Relaxed structures: YCuO2

In YCuO2, every Cu atom was replaced by Li, Ag, Cs or Au. Each began in the structure of YCuO2, and the atoms and the lattice relaxed within its symmetry.

YCuO2 (P63/mmc), relaxed in LDA+U (our DFT code):
{"group": "P6_3/mmc", "cell": {"a": 3.467, "c": 11.324}, "sites": [["Cu", "2c", "1/3", "2/3", 0.25], ["O", "4f", "1/3", "2/3", 0.0898], ["Y", "2a", 0, 0, 0]]}

YCuO2 (P63/mmc), relaxed in MS-PBEl (VASP):
{"group": "P6_3/mmc", "cell": {"a": 3.559, "c": 11.42}, "sites": [["Cu", "2c", "1/3", "2/3", 0.25], ["O", "4f", "1/3", "2/3", 0.0897], ["Y", "2a", 0, 0, 0]]}

YLiO2 (P63/mmc), unstable to distortion according to a learned potential, relaxed in r2SCAN (our DFT code):
{"group": "P6_3/mmc", "cell": {"a": 3.474, "c": 11.504}, "sites": [["Li", "2c", "1/3", "2/3", 0.25], ["O", "4f", "1/3", "2/3", 0.0959], ["Y", "2a", 0, 0, 0]]}

YLiO2 (P63/mmc), unstable to distortion according to a learned potential, relaxed in LDA+U (our DFT code):
{"group": "P6_3/mmc", "cell": {"a": 3.424, "c": 11.333}, "sites": [["Li", "2c", "1/3", "2/3", 0.25], ["O", "4f", "1/3", "2/3", 0.0957], ["Y", "2a", 0, 0, 0]]}

YLiO2 (P63/mmc), unstable to distortion according to a learned potential, relaxed in MS-PBEl (VASP):
{"group": "P6_3/mmc", "cell": {"a": 3.49, "c": 11.549}, "sites": [["Li", "2c", "1/3", "2/3", 0.25], ["O", "4f", "1/3", "2/3", 0.0962], ["Y", "2a", 0, 0, 0]]}

YAgO2 (P63/mmc), relaxed in r2SCAN (our DFT code):
{"group": "P6_3/mmc", "cell": {"a": 3.504, "c": 12.409}, "sites": [["Ag", "2c", "1/3", "2/3", 0.25], ["O", "4f", "1/3", "2/3", 0.0841], ["Y", "2a", 0, 0, 0]]}

YAgO2 (P63/mmc), relaxed in LDA+U (our DFT code):
{"group": "P6_3/mmc", "cell": {"a": 3.457, "c": 12.101}, "sites": [["Ag", "2c", "1/3", "2/3", 0.25], ["O", "4f", "1/3", "2/3", 0.0843], ["Y", "2a", 0, 0, 0]]}

YAgO2 (P63/mmc), relaxed in MS-PBEl (VASP):
{"group": "P6_3/mmc", "cell": {"a": 3.538, "c": 12.381}, "sites": [["Ag", "2c", "1/3", "2/3", 0.25], ["O", "4f", "1/3", "2/3", 0.0837], ["Y", "2a", 0, 0, 0]]}

YCsO2 (P63/mmc), unstable to distortion according to a learned potential, relaxed in r2SCAN (our DFT code):
{"group": "P6_3/mmc", "cell": {"a": 3.55, "c": 15.104}, "sites": [["Cs", "2c", "1/3", "2/3", 0.25], ["O", "4f", "1/3", "2/3", 0.0726], ["Y", "2a", 0, 0, 0]]}

YCsO2 (P63/mmc), unstable to distortion according to a learned potential, relaxed in LDA+U (our DFT code):
{"group": "P6_3/mmc", "cell": {"a": 3.482, "c": 14.802}, "sites": [["Cs", "2c", "1/3", "2/3", 0.25], ["O", "4f", "1/3", "2/3", 0.0731], ["Y", "2a", 0, 0, 0]]}

YCsO2 (P63/mmc), unstable to distortion according to a learned potential, relaxed in MS-PBEl (VASP):
{"group": "P6_3/mmc", "cell": {"a": 3.584, "c": 15.221}, "sites": [["Cs", "2c", "1/3", "2/3", 0.25], ["O", "4f", "1/3", "2/3", 0.0723], ["Y", "2a", 0, 0, 0]]}

YAuO2 (P63/mmc), relaxed in LDA+U (our DFT code):
{"group": "P6_3/mmc", "cell": {"a": 3.498, "c": 11.852}, "sites": [["Au", "2c", "1/3", "2/3", 0.25], ["O", "4f", "1/3", "2/3", 0.0826], ["Y", "2a", 0, 0, 0]]}

YAuO2 (P63/mmc), relaxed in MS-PBEl (VASP):
{"group": "P6_3/mmc", "cell": {"a": 3.595, "c": 11.988}, "sites": [["Au", "2c", "1/3", "2/3", 0.25], ["O", "4f", "1/3", "2/3", 0.0818], ["Y", "2a", 0, 0, 0]]}
